Nb2WTiC4 (Cm)

Nb2WTiC4 was built from Nb2WMoC4 (Cm; itself made from WC by substitution) by replacing Mo by Ti.

How was it computed?
We optimised the atoms and lattice with plane-wave r2SCAN in our DFT code, keeping the symmetry. For comparison we relaxed it with the hybrid HSE06 (our DFT code) and PBEsol (our DFT code).

Computing times, on virtual CPUs of a shared AMD EPYC server
Method | k-points | One run
r2SCAN (our DFT code) | 13×13×5 | 3 min on 1 CPU
PBEsol (our DFT code) | 13×13×5 | 96 s on 1 CPU
r2SCAN+SOC (our DFT code) | 13×13×5 | 2.7 min on 2 CPUs
HSE06 (our DFT code) | 11×11×4 | 85 s on 4 CPUs
HISS+SOC (our DFT code) | 11×11×4 | 3.3 min on 16 CPUs
One run is the wall time to compute the 8-atom cell from scratch, at fixed geometry with those k-points, plus any analysis of its bands, orbitals and charges, which differs between methods.

The formation energy's elemental references include diamond-cubic C. HSE06 tends to make a metal's bands too wide and its moments too large, so a GGA is often nearer to measurement. The density of states is a broadened average over interpolated bands, and can be 20% or more from the value at the Fermi level itself.

Where are the atoms?
The crystal is monoclinic (Cm). Its primitive cell in JSON:
{"lattice_angstrom": [[3.8003, -1.5018, 0.071], [3.8003, 1.5018, 0.071], [-0.7443, 0.0, 7.7605]], "species": ["C", "C", "C", "C", "Nb", "Nb", "Ti", "W"], "fractional": [[0.5455, 0.5455, 0.7901], [0.788, 0.788, 0.5377], [0.0462, 0.0462, 0.288], [0.2891, 0.2891, 0.0556], [0.0025, 0.0025, 0.0022], [0.2546, 0.2546, 0.7458], [0.49, 0.49, 0.4907], [0.7507, 0.7507, 0.2565]]}

What does the calculation predict?
Property | r2SCAN | HSE06 | PBEsol
Formation energy (eV/atom) | −0.238 | −0.193 | −0.198
Volume per atom (Å³) | 11.09 | 10.94 | 10.86
Bulk modulus (GPa) | n/a | n/a | 292
Density of states at E_F (states/eV per atom) | 0.69 | 0.35 | 0.76
Shear modulus (GPa) | n/a | n/a | 125

It has no band gap in r2SCAN. It has none in HSE06 or HISS+SOC either. SOGGA11 in the program VASP disagrees on the formation energy, giving −0.381 eV/atom.

What is known of its stability?
At 0 K, r2SCAN finds no imaginary vibration in a supercell of 400 atoms.